Relaxed structures: Ca4GeS5

Films of Ca4GeS5 with (100) faces were cut to different thicknesses. Each has the bulk's composition, and bare surfaces. Indices refer to the conventional cell of the ordered crystal (I4). The in-plane lattice was held at the bulk's, and all atoms relaxed.

The (100) surface of Ca4GeS5 (I4), 4.4 Å film, relaxed in r2SCAN (VASP):
10
Lattice="8.9711 0 0 0 5.69 0 0 0 16.6039" pbc="T T F"
S 8.583 2.831 6.246
Ca 8.59 5.673 6.407
S 1.871 5.685 7.904
Ca 1.787 2.842 7.973
S 4.486 3.232 8.302
Ge 4.486 5.434 8.302
Ca 7.184 2.842 8.631
S 7.1 5.685 8.699
Ca 0.381 5.673 10.197
S 0.388 2.831 10.358

The (100) surface of Ca4GeS5 (I4), 4.4 Å film, relaxed in PBEsol (GPAW):
10
Lattice="8.8602 0 0 0 5.6131 0 0 0 16.6039" pbc="T T F"
S 8.436 2.794 6.272
Ca 8.443 5.597 6.434
Ca 1.764 2.808 7.941
S 1.852 5.61 7.867
S 4.43 3.151 8.302
Ge 4.43 5.382 8.302
Ca 7.096 2.808 8.663
S 7.008 5.61 8.737
Ca 0.418 5.597 10.17
S 0.424 2.794 10.332

The (100) surface of Ca4GeS5 (I4), 8.9 Å film, relaxed in r2SCAN (VASP):
20
Lattice="8.9711 0 0 0 5.69 0 0 0 21.034" pbc="T T F"
S 8.179 2.82 6.497
Ca 8.162 5.665 6.687
Ca 1.743 2.839 7.479
S 1.829 5.676 7.468
S 4.371 3.161 8.245
Ge 4.21 5.49 8.371
Ca 7.078 2.838 9.091
S 7.22 5.678 9.221
Ca 0.869 0.018 10.134
S 0.855 2.854 10.228
S 3.631 0.009 10.806
Ca 3.617 2.863 10.9
S 6.237 2.833 11.813
Ca 6.379 5.683 11.943
Ge 0.275 2.645 12.663
S 0.115 0.316 12.789
S 2.657 2.831 13.566
Ca 2.742 5.684 13.555
Ca 5.295 2.82 14.347
S 5.278 5.665 14.537

The (100) surface of Ca4GeS5 (I4), 8.9 Å film, relaxed in PBEsol (GPAW):
20
Lattice="8.8602 0 0 0 5.6131 0 0 0 21.034" pbc="T T F"
S 8.081 2.784 6.525
Ca 8.074 5.59 6.707
Ca 1.738 2.805 7.499
S 1.813 5.605 7.491
S 4.338 3.073 8.282
Ge 4.215 5.44 8.422
Ca 6.999 2.799 9.096
S 7.087 5.6 9.214
Ca 0.853 0.022 10.125
S 0.841 2.819 10.209
S 3.589 0.013 10.825
Ca 3.577 2.828 10.909
S 6.204 2.793 11.82
Ca 6.291 5.606 11.938
Ge 0.215 2.634 12.612
S 0.092 0.267 12.752
S 2.617 2.798 13.543
Ca 2.692 5.612 13.535
Ca 5.216 2.784 14.327
S 5.21 5.591 14.509

The (100) surface of Ca4GeS5 (I4), 13.3 Å film, relaxed in r2SCAN (VASP):
30
Lattice="8.9711 0 0 0 5.69 0 0 0 25.4641" pbc="T T F"
S 8.203 2.815 6.421
Ca 8.206 5.66 6.61
Ca 1.77 2.833 7.449
S 1.866 5.667 7.418
S 4.391 3.159 8.291
Ge 4.211 5.478 8.382
Ca 7.134 2.84 9.029
S 7.232 5.681 9.147
Ca 0.886 0.002 10.075
S 0.88 2.839 10.104
S 3.612 0.005 10.87
Ca 3.573 2.86 10.951
Ca 6.32 0.003 11.773
S 6.296 2.838 11.823
S 0 0.294 12.732
Ge 0 2.7 12.732
S 2.675 2.838 13.641
Ca 2.651 0.003 13.691
Ca 5.398 2.86 14.513
S 5.359 0.005 14.594
Ca 8.085 0.002 15.389
S 8.091 2.839 15.36
S 1.739 5.681 16.317
Ca 1.837 2.84 16.435
Ge 4.76 5.478 17.082
S 4.58 3.159 17.173
Ca 7.201 2.833 18.015
S 7.105 5.667 18.046
Ca 0.765 5.66 18.854
S 0.768 2.815 19.044

The (100) surface of Ca4GeS5 (I4), 13.3 Å film, relaxed in PBEsol (GPAW):
30
Lattice="8.8602 0 0 0 5.6131 0 0 0 25.4641" pbc="T T F"
S 8.102 2.782 6.482
Ca 8.113 5.588 6.66
Ca 1.757 2.801 7.507
S 1.844 5.599 7.474
S 4.353 3.072 8.341
Ge 4.209 5.429 8.454
Ca 7.048 2.801 9.065
S 7.101 5.603 9.168
Ca 0.869 0.004 10.097
S 0.863 2.804 10.144
S 3.572 0.008 10.898
Ca 3.536 2.824 10.968
Ca 6.247 0.002 11.794
S 6.237 2.801 11.839
S 0 0.228 12.732
Ge 0 2.694 12.732
S 2.623 2.801 13.625
Ca 2.613 0.002 13.67
Ca 5.324 2.824 14.496
S 5.288 0.008 14.566
S 7.998 2.804 15.32
Ca 7.992 0.004 15.367
S 1.759 5.603 16.296
Ca 1.813 2.801 16.399
Ge 4.652 5.429 17.01
S 4.507 3.072 17.123
Ca 7.104 2.801 17.957
S 7.017 5.599 17.99
Ca 0.747 5.588 18.804
S 0.758 2.782 18.982

The (100) surface of Ca4GeS5 (I4), 17.7 Å film, relaxed in r2SCAN (VASP):
40
Lattice="8.9711 0 0 0 5.69 0 0 0 29.8941" pbc="T T F"
S 8.216 2.809 6.382
Ca 8.212 5.654 6.573
Ca 1.771 2.824 7.422
S 1.862 5.66 7.398
S 4.386 3.148 8.253
Ge 4.217 5.477 8.341
Ca 7.123 2.832 8.976
S 7.245 5.673 9.102
S 0.873 2.83 10.108
Ca 0.888 5.686 10.057
S 3.624 0.004 10.798
Ca 3.607 2.86 10.918
Ca 6.337 0 11.757
S 6.347 2.832 11.759
Ge 8.948 2.692 12.583
S 0.026 0.301 12.712
S 2.722 2.852 13.588
Ca 2.714 0.014 13.654
S 5.406 0.003 14.419
Ca 5.429 2.855 14.479
Ca 8.028 0.01 15.415
S 8.051 2.848 15.476
Ca 1.772 2.859 16.24
S 1.764 0.007 16.306
S 4.459 3.146 17.182
Ge 4.509 5.537 17.311
Ca 7.119 2.845 18.137
S 7.11 5.677 18.135
Ca 0.879 0.015 18.976
S 0.861 2.849 19.097
Ca 3.597 2.841 19.837
S 3.612 5.675 19.786
S 6.211 2.828 20.792
Ca 6.333 5.677 20.918
S 0.1 0.303 21.641
Ge 0.268 2.632 21.553
S 2.624 2.815 22.496
Ca 2.715 5.669 22.472
Ca 5.244 2.809 23.321
S 5.241 5.654 23.513

The (100) surface of Ca4GeS5 (I4), 17.7 Å film, relaxed in PBEsol (GPAW):
40
Lattice="8.8602 0 0 0 5.6131 0 0 0 29.8941" pbc="T T F"
S 8.104 2.779 6.479
Ca 8.111 5.585 6.66
Ca 1.751 2.797 7.511
S 1.836 5.595 7.483
S 4.349 3.066 8.326
Ge 4.211 5.429 8.44
Ca 7.04 2.797 9.056
S 7.104 5.599 9.164
Ca 0.864 0.002 10.109
S 0.855 2.8 10.168
S 3.576 0.008 10.867
Ca 3.555 2.824 10.951
Ca 6.251 0.001 11.814
S 6.259 2.798 11.82
Ge 8.846 2.684 12.682
S 0.016 0.234 12.751
S 2.646 2.808 13.597
Ca 2.663 0.008 13.651
Ca 5.343 2.812 14.485
S 5.317 5.612 14.48
Ca 7.947 0.005 15.409
S 7.973 2.806 15.414
Ca 1.767 2.815 16.243
S 1.784 0.002 16.298
S 4.414 3.04 17.143
Ge 4.445 5.49 17.212
Ca 7.039 2.807 18.081
S 7.031 5.604 18.074
Ca 0.875 0.017 18.943
S 0.854 2.814 19.027
S 3.575 5.607 19.726
Ca 3.566 2.808 19.785
S 6.186 2.792 20.73
Ca 6.25 5.604 20.838
Ge 0.22 2.623 21.455
S 0.081 0.26 21.568
S 2.594 2.789 22.412
Ca 2.679 5.604 22.384
Ca 5.179 2.779 23.234
S 5.186 5.585 23.415
